Relaxed structures: B3NP2

A uniaxial stress strained B3NP2 along [11-20]. Positive strain is tensile. Indices refer to the conventional cell of the ordered crystal (P3m1). The atoms and the rest of the lattice relaxed, so that the only stress is the imposed one.

B3NP2 (P3m1), -0.75% uniaxial strain along [11-20], relaxed in PBE (VASP):
{"group": "Cm", "cell": {"a": 5.24, "b": 2.994, "c": 15.032, "beta": 90.15}, "sites": [["B", "2a", 0.1653, 0.5, 0.3282], ["B", "2a", 0.167, 0.5, 0.0089], ["B", "2a", 0.1683, 0.5, 0.6867], ["B", "2a", 0.3289, 0, 0.1493], ["B", "2a", 0.3302, 0, 0.8272], ["B", "2a", 0.3343, 0, 0.5061], ["N", "2a", 0.1678, 0.5, 0.1157], ["N", "2a", 0.1692, 0.5, 0.7935], ["P", "2a", 0.1663, 0.5, 0.4588], ["P", "2a", 0.3326, 0, 0.2808], ["P", "2a", 0.3343, 0, 0.9583], ["P", "2a", 0.3357, 0, 0.6363]]}

B3NP2 (P3m1), +0.75% uniaxial strain along [11-20], relaxed in PBE (VASP):
{"group": "Cm", "cell": {"a": 5.212, "b": 3.039, "c": 15.02, "beta": 90.14}, "sites": [["B", "2a", 0.1627, 0.5, 0.1494], ["B", "2a", 0.1639, 0.5, 0.8273], ["B", "2a", 0.1676, 0.5, 0.5059], ["B", "2a", 0.332, 0, 0.3281], ["B", "2a", 0.3337, 0, 0.0088], ["B", "2a", 0.3349, 0, 0.6866], ["N", "2a", 0.3342, 0, 0.1157], ["N", "2a", 0.3355, 0, 0.7935], ["P", "2a", 0.166, 0.5, 0.281], ["P", "2a", 0.1676, 0.5, 0.9584], ["P", "2a", 0.1689, 0.5, 0.6363], ["P", "2a", 0.333, 0, 0.4589]]}

B3NP2 (P3m1), +1.5% uniaxial strain along [11-20], relaxed in PBE (VASP):
{"group": "Cm", "cell": {"a": 5.201, "b": 3.061, "c": 15.014, "beta": 90.27}, "sites": [["B", "2a", 0.159, 0.5, 0.1495], ["B", "2a", 0.1613, 0.5, 0.8273], ["B", "2a", 0.1684, 0.5, 0.5059], ["B", "2a", 0.3308, 0, 0.328], ["B", "2a", 0.334, 0, 0.0087], ["B", "2a", 0.3365, 0, 0.6865], ["N", "2a", 0.3349, 0, 0.1157], ["N", "2a", 0.3374, 0, 0.7934], ["P", "2a", 0.1654, 0.5, 0.2811], ["P", "2a", 0.1686, 0.5, 0.9585], ["P", "2a", 0.171, 0.5, 0.6364], ["P", "2a", 0.3327, 0, 0.459]]}

B3NP2 (P3m1), +1.5% uniaxial strain along [11-20], other dimensions held, relaxed in PBE (VASP):
{"group": "Cm", "cell": {"a": 5.224, "b": 3.061, "c": 15.026, "beta": 90.0}, "sites": [["B", "2a", 0.1609, 0.5, 0.1496], ["B", "2a", 0.1626, 0.5, 0.8274], ["B", "2a", 0.1678, 0.5, 0.5058], ["B", "2a", 0.3312, 0, 0.328], ["B", "2a", 0.3337, 0, 0.0087], ["B", "2a", 0.3356, 0, 0.6865], ["N", "2a", 0.3347, 0, 0.1156], ["N", "2a", 0.3365, 0, 0.7934], ["P", "2a", 0.1658, 0.5, 0.2811], ["P", "2a", 0.1682, 0.5, 0.9585], ["P", "2a", 0.1701, 0.5, 0.6364], ["P", "2a", 0.3329, 0, 0.459]]}
